Relaxed structures: Mo3WSe8

The W and Mo atoms of Mo3WSe8 were arranged in different patterns on the sites that they share. All patterns used one cell of 24 atoms with 8 of these sites, and the atoms and the lattice relaxed.

Mo3WSe8 (R3m), relaxed in HSE06+D3 (VASP):
{"group": "R3m", "cell": {"a": 6.535, "c": 19.661}, "sites": [["Mo", "9b", 0.1671, 0.3342, 0.3333], ["Se", "3a", 0, 0, 0.5826], ["Se", "3a", 0, 0, 0.7507], ["Se", "9b", 0.1668, 0.3337, 0.9159], ["Se", "9b", 0.1668, 0.3337, 0.0841], ["W", "3a", 0, 0, 0]]}

Mo3WSe8 (R3m), relaxed in rev-vdW-DF2 (Quantum ESPRESSO):
{"group": "R3m", "cell": {"a": 6.612, "c": 19.55}, "sites": [["Mo", "9b", 0.1671, 0.3342, 0.3333], ["Se", "3a", 0, 0, 0.581], ["Se", "3a", 0, 0, 0.7523], ["Se", "9b", 0.1668, 0.3335, 0.9143], ["Se", "9b", 0.1668, 0.3335, 0.0856], ["W", "3a", 0, 0, 0]]}

Mo3WSe8 (R3m), relaxed in r2SCAN+D3(BJ) (VASP):
{"group": "R3m", "cell": {"a": 6.61, "c": 19.477}, "sites": [["Mo", "9b", 0.1672, 0.3344, 0.3333], ["Se", "3a", 0, 0, 0.5815], ["Se", "3a", 0, 0, 0.7519], ["Se", "9b", 0.0002, 0.5001, 0.7517], ["Se", "9b", 0.0002, 0.5001, 0.5816], ["W", "3a", 0, 0, 0]]}

Mo3WSe8 (Cm), relaxed in HSE06+D3 (VASP):
{"group": "Cm", "cell": {"a": 11.318, "b": 6.535, "c": 6.817, "beta": 106.07}, "sites": [["Mo", "2a", 0.4995, 0, 0.9999], ["Mo", "4b", 0.2501, 0.2493, 0], ["Se", "2a", 0.291, 0.5, 0.7476], ["Se", "2a", 0.2912, 0, 0.7475], ["Se", "2a", 0.3752, 0.5, 0.2523], ["Se", "2a", 0.3753, 0, 0.2521], ["Se", "4b", 0.0413, 0.2502, 0.7475], ["Se", "4b", 0.1254, 0.2502, 0.2522], ["W", "2a", 0.4999, 0.5, 0]]}

Mo3WSe8 (Cm), relaxed in rev-vdW-DF2 (Quantum ESPRESSO):
{"group": "Cm", "cell": {"a": 11.452, "b": 6.612, "c": 6.791, "beta": 106.33}, "sites": [["Mo", "2a", 0.4995, 0, 0.9999], ["Mo", "4b", 0.2501, 0.2494, 0], ["Se", "2a", 0.2903, 0.5, 0.7431], ["Se", "2a", 0.2904, 0, 0.7428], ["Se", "2a", 0.376, 0.5, 0.2569], ["Se", "2a", 0.3761, 0, 0.2568], ["Se", "4b", 0.0405, 0.2501, 0.743], ["Se", "4b", 0.1261, 0.2501, 0.2568], ["W", "2a", 0.4999, 0.5, 0.0001]]}

Mo3WSe8 (Cm), relaxed in r2SCAN+D3(BJ) (VASP):
{"group": "Cm", "cell": {"a": 11.449, "b": 6.61, "c": 6.767, "beta": 106.38}, "sites": [["Mo", "2a", 0.4994, 0, 0.9999], ["Mo", "4b", 0.2502, 0.2492, 0], ["Se", "2a", 0.2906, 0, 0.7442], ["Se", "2a", 0.2908, 0.5, 0.7448], ["Se", "2a", 0.3758, 0, 0.2555], ["Se", "2a", 0.3759, 0.5, 0.2551], ["Se", "4b", 0.0407, 0.2499, 0.7447], ["Se", "4b", 0.1257, 0.2499, 0.2551], ["W", "2a", 0.4999, 0.5, 0.0001]]}

Mo3WSe8 (Pm), relaxed in HSE06+D3 (VASP):
{"group": "Pm", "cell": {"a": 5.659, "b": 3.267, "c": 13.239, "beta": 98.2}, "sites": [["Mo", "1a", 0.5, 0, 0.5], ["Mo", "1b", 0.4989, 0.5, 0.9999], ["Mo", "1b", 0, 0.5, 0.5001], ["Se", "1a", 0.2913, 0, 0.8735], ["Se", "1a", 0.3756, 0, 0.1263], ["Se", "1a", 0.7913, 0, 0.3741], ["Se", "1a", 0.8753, 0, 0.6259], ["Se", "1b", 0.2913, 0.5, 0.374], ["Se", "1b", 0.3753, 0.5, 0.6259], ["Se", "1b", 0.7907, 0.5, 0.8735], ["Se", "1b", 0.875, 0.5, 0.1263], ["W", "1a", 0.0009, 0, 0.9999]]}

Mo3WSe8 (Pm), relaxed in rev-vdW-DF2 (Quantum ESPRESSO):
{"group": "Pm", "cell": {"a": 5.726, "b": 3.306, "c": 13.175, "beta": 98.33}, "sites": [["Mo", "1a", 0.5, 0, 0.5], ["Mo", "1b", 0.499, 0.5, 0.9999], ["Mo", "1b", 0, 0.5, 0.5001], ["Se", "1a", 0.2905, 0, 0.8712], ["Se", "1a", 0.3763, 0, 0.1286], ["Se", "1a", 0.7905, 0, 0.3717], ["Se", "1a", 0.876, 0, 0.6283], ["Se", "1b", 0.2905, 0.5, 0.3717], ["Se", "1b", 0.376, 0.5, 0.6282], ["Se", "1b", 0.7901, 0.5, 0.8713], ["Se", "1b", 0.8758, 0.5, 0.1285], ["W", "1a", 0.0009, 0, 0]]}

Mo3WSe8 (Pm), relaxed in r2SCAN+D3(BJ) (VASP):
{"group": "Pm", "cell": {"a": 5.724, "b": 3.305, "c": 13.125, "beta": 98.36}, "sites": [["Mo", "1a", 0.5, 0, 0.5], ["Mo", "1b", 0.4988, 0.5, 0.9999], ["Mo", "1b", 0, 0.5, 0.5001], ["Se", "1a", 0.2904, 0, 0.872], ["Se", "1a", 0.3757, 0, 0.1278], ["Se", "1a", 0.7908, 0, 0.3725], ["Se", "1a", 0.8758, 0, 0.6275], ["Se", "1b", 0.2907, 0.5, 0.3724], ["Se", "1b", 0.3758, 0.5, 0.6275], ["Se", "1b", 0.7908, 0.5, 0.8723], ["Se", "1b", 0.8759, 0.5, 0.1275], ["W", "1a", 0.0011, 0, 0]]}
